Relaxed structures: SrSeO3

In SrSeO3, every Sr atom was replaced by Ba or Pb. Each began in the structure of SrSeO3, and the atoms and the lattice relaxed within its symmetry.

SrSeO3 (P21/m), relaxed in PBEsol:
{"group": "P2_1/m", "cell": {"a": 4.414, "b": 5.474, "c": 6.522, "beta": 107.31}, "sites": [["O", "2e", 0.3362, 0.75, 0.8949], ["O", "4f", 0.1769, 0.009, 0.3286], ["Se", "2e", 0.0663, 0.25, 0.1543], ["Sr", "2e", 0.3427, 0.25, 0.6974]]}

BaSeO3 (P21/m), held on the lattice of SrSeO3, relaxed in PBEsol:
{"group": "P2_1/m", "cell": {"a": 4.414, "b": 5.474, "c": 6.522, "beta": 107.31}, "sites": [["Ba", "2e", 0.329, 0.25, 0.7054], ["O", "2e", 0.3293, 0.75, 0.8786], ["O", "4f", 0.1893, 0.011, 0.3216], ["Se", "2e", 0.0683, 0.25, 0.1507]]}
